Relaxed structures: Ga2AlAs3

One point defect at a time was put into Ga2AlAs3: As-on-Al antisite; Ga vacancy (site 1 of 2); Al-on-As antisite (next to 4 Ga). The perfect cell has 24 atoms. Its lattice was held, and the atoms relaxed.

A neutral As-on-Al antisite in Ga2AlAs3 (P3m1), 24-atom cell, relaxed in PBEsol (GPAW):
{"group": "P3m1", "cell": {"a": 8.047, "c": 9.846}, "sites": [["Al", "3d", 0.5018, 0.0036, 0.331], ["As", "1a", 0, 0, 0.0784], ["As", "1a", 0, 0, 0.3396], ["As", "1b", "1/3", "2/3", 0.7531], ["As", "1c", "2/3", "1/3", 0.4157], ["As", "3d", 0.1755, 0.351, 0.4188], ["As", "3d", 0.3334, 0.1667, 0.7489], ["As", "3d", 0.5004, 0.0007, 0.0827], ["Ga", "1b", "1/3", "2/3", 0.0015], ["Ga", "1c", "2/3", "1/3", 0.6659], ["Ga", "3d", 0.1675, 0.3349, 0.6688], ["Ga", "3d", 0.3351, 0.1676, 0.9984]]}

A neutral Ga vacancy (site 1 of 2) in Ga2AlAs3 (P3m1), 24-atom cell, relaxed in PBEsol (GPAW):
{"group": "P3m1", "cell": {"a": 8.047, "c": 9.846}, "sites": [["Al", "1c", "2/3", "1/3", 0.338], ["Al", "3d", 0.1655, 0.331, 0.3255], ["As", "1a", 0, 0, 0.7848], ["As", "1b", "1/3", "2/3", 0.4097], ["As", "1c", "2/3", "1/3", 0.0833], ["As", "3d", 0.1524, 0.3049, 0.0725], ["As", "3d", 0.3294, 0.1647, 0.4172], ["As", "3d", 0.5006, 0.0012, 0.7498], ["Ga", "1b", "1/3", "2/3", 0.6642], ["Ga", "3d", 0.0059, 0.5029, 0.0025], ["Ga", "3d", 0.3206, 0.1603, 0.6726]]}

A neutral Al-on-As antisite (next to 4 Ga) in Ga2AlAs3 (P3m1), 24-atom cell, relaxed in PBEsol (GPAW):
{"group": "P3m1", "cell": {"a": 8.047, "c": 9.846}, "sites": [["Al", "1a", 0, 0, 0.7585], ["Al", "1c", "2/3", "1/3", 0.3263], ["Al", "3d", 0.1685, 0.337, 0.3357], ["As", "1b", "1/3", "2/3", 0.4219], ["As", "1c", "2/3", "1/3", 0.0789], ["As", "3d", 0.1675, 0.335, 0.0878], ["As", "3d", 0.3361, 0.1681, 0.411], ["As", "3d", 0.5003, 0.0006, 0.751], ["Ga", "1a", 0, 0, 0.0053], ["Ga", "1b", "1/3", "2/3", 0.67], ["Ga", "3d", 0.0019, 0.501, 0.0014], ["Ga", "3d", 0.3362, 0.1681, 0.6595]]}
